Computed properties of SrCdSi (P-6m2)

SrCdSi was derived from SrAlSi (P-6m2) by replacing Al by Cd.

How was it computed?
The DFT code relaxed the cell in PBEsol, with the DFT code's soft PAW datasets, plane waves to 420 eV, Gaussian smearing of 0.1 eV. A copy was also relaxed with the machine-learned potential PET-MAD-S 1.6.

Computing times, on virtual CPUs of a shared Intel Xeon (Granite Rapids) server
Method | k-points | One run
PBEsol | 10×10×8 | 12 s on 1 CPU
r2SCAN | 10×10×8 | 77 s on 1 CPU
PET-MAD-S 1.6 | n/a | under 1 s on 1 CPU
One run is the wall time to compute the 3-atom cell from scratch, at fixed geometry with those k-points, plus any analysis of its bands, orbitals and charges, which differs between methods.

The plasma energy is the unscreened one, from the bands' slopes on the Fermi surface, which was sampled on a fine grid of its own, and not on the k-mesh. It is not the plasmon's energy, which is shifted by transitions between bands. Among metals that have been measured, Drude fits to optical data mostly come within 10% of such values for simple and noble metals. They are up to about 40% lower for transition metals and their compounds, and lower still for strongly correlated ones. The mean over directions is a root mean square. The resistivity is only the part that phonons cause in a perfect, ordered crystal, by the Boltzmann equation with harmonic phonons and no thermal expansion. In tests, half of 39 compounds measured 1.2 to 2 times PBEsol's, in part from their defects. A third measured more, carbides often several times as much, and a few somewhat less. The mean over directions is the inverse of the mean conductivity, and is near a polycrystal's value.

Where are the atoms?
data_SrCdSi
_symmetry_space_group_name_H-M 'P-6m2'
_symmetry_Int_Tables_number 187
_cell_length_a 4.439
_cell_length_b 4.439
_cell_length_c 4.596
_cell_angle_alpha 90
_cell_angle_beta 90
_cell_angle_gamma 120
loop_
_atom_site_label
_atom_site_fract_x
_atom_site_fract_y
_atom_site_fract_z
Cd1 0.6667 0.3333 0.5
Si1 0.3333 0.6667 0.5
Sr1 0 0 0

What does the calculation predict?
Method | Formation energy (eV/atom) | Volume per atom (Å³) | Resistivity from phonons at 300 K (mean over directions), in μΩ cm | Drude plasma energy (mean over directions), in eV
PBEsol | −0.351 | 26.14 | 59.2 | 3.12
PET-MAD-S 1.6 | −0.410 | 26.82 | n/a | n/a

It has no band gap in PBEsol.

What is known of its stability?
At 0 K, PBEsol finds no imaginary vibration in a supercell of 81 atoms.